Crystal record: Sr3Al3Si2VO14 (P321)

Sr3Al3Si2VO14 was modelled from Sr3Al3Si2NbO14 (P321) by replacing Nb by V.

How was it computed?
The geometry is from r2SCAN (VASP, 520 eV cutoff) under symmetry constraints. Single-point runs followed with the hybrid HSE06 (VASP). Values from PBEsol (VASP) follow a separate relaxation.

Computing times, on virtual CPUs of a shared Intel Xeon server
Method | k-points | One run
r2SCAN (VASP) | 3×3×4 | 4.1 min on 2 CPUs
PBEsol (VASP) | 3×3×4 | 3.4 min on 1 CPU
mBJ (VASP) | 3×3×4 | 48 min on 1 CPU
DD-r2SCANH (VASP) | 2×2×2 | 6 min on 8 CPUs
HSE06 (VASP) | 2×2×3 | 7.6 min on 12 CPUs
One run is the wall time to compute the 23-atom cell from scratch, at fixed geometry with those k-points, plus any analysis of its bands, orbitals and charges, which differs between methods. One run of DD-r2SCANH (VASP) leaves out the run for its permittivity. Semilocal runs correct the energies, forces and stresses of HSE06 (VASP) for a coarse k-mesh, and a single run's time leaves them out.

The HSE06 k-mesh is coarse, which can put its gap about 0.05 eV off.

Where are the atoms?
Trigonal, P321 (No. 150), with a = 8.160 Å, c = 4.934 Å
O 2d (2/3, 1/3, 0.203), 6g (0.2127, 0.0946, 0.228), 6g (0.2987, 0.4662, 0.345)
Al 3f (0, 0.7513, 1/2)
Si 2d (1/3, 2/3, 0.473)
Sr 3e (0, 0.4235, 0)
V 1a (0, 0, 0)

Sr has 8 O at 2.48 to 2.85 Å; Al has 4 O at 1.76 to 1.78 Å; V has 6 O at 1.88 Å.

What does the calculation predict?
Property | r2SCAN | HSE06 | PBEsol
Band gap (eV) | 2.34 | 3.47 | 2.02
Formation energy (eV/atom) | −3.246 | n/a | −3.034
Volume per atom (Å³) | 12.37 | n/a | 12.26
Mean static permittivity | n/a | n/a | 35.2
Bulk modulus (GPa) | 113 | n/a | 108
Mean electronic permittivity | n/a | n/a | 3.72

In r2SCAN the gap is nearly direct; the valence edge is mainly O p; the conduction edge is mainly V d. The hybrid DD-r2SCANH in the program VASP disagrees on the band gap, giving 4.71 eV.

What is known of its stability?
At 0 K, PBEsol finds no imaginary vibration at the zone centre.